Relaxed structures: Fe3Ni2

Films of Fe3Ni2 with (100) faces were cut to different thicknesses. Each has the bulk's composition, and bare surfaces. Indices refer to the conventional cell of the ordered crystal (C2/m). On the cubic axes of the simpler crystal in which Fe and Ni aren't told apart, (100) is of the type {211}. The in-plane lattice was held at the bulk's, and all atoms relaxed.

The (100) surface of Fe3Ni2 (C2/m), 5.8 Å film, spin-polarized, relaxed in PBE (Quantum ESPRESSO):
5
Lattice="4.035 0 0 0 2.4641 0 0 0 17.5821" pbc="T T F"
Ni 2.017 1.088 6.591
Fe 0 2.071 7.566
Fe 2.017 0.368 8.791
Fe 0 1.129 10.017
Ni 2.017 2.112 10.991

The (100) surface of Fe3Ni2 (C2/m), 11.6 Å film, spin-polarized, relaxed in PBE (Quantum ESPRESSO):
10
Lattice="4.035 0 0 0 2.4641 0 0 0 23.3698" pbc="T T F"
Ni 2.017 1.125 6.623
Fe 0 2.139 7.563
Fe 2.017 0.38 8.822
Fe 0 1.237 9.936
Ni 2.017 1.916 11.119
Ni 0 0.419 12.25
Fe 2.017 1.098 13.434
Fe 0 1.955 14.548
Fe 2.017 0.196 15.807
Ni 0 1.21 16.747

The (100) surface of Fe3Ni2 (C2/m), 17.4 Å film, spin-polarized, relaxed in PBE (Quantum ESPRESSO):
15
Lattice="4.035 0 0 0 2.4641 0 0 0 29.1574" pbc="T T F"
Ni 2.017 1.129 6.616
Fe 0 2.135 7.565
Fe 2.017 0.39 8.813
Fe 0 1.225 9.948
Ni 2.017 1.962 11.099
Ni 0 0.412 12.281
Fe 2.017 1.17 13.416
Fe 0 1.967 14.579
Fe 2.017 0.301 15.742
Ni 0 1.059 16.877
Ni 2.017 1.973 18.058
Fe 0 0.245 19.209
Fe 2.017 1.08 20.344
Fe 0 1.8 21.592
Ni 2.017 0.341 22.541
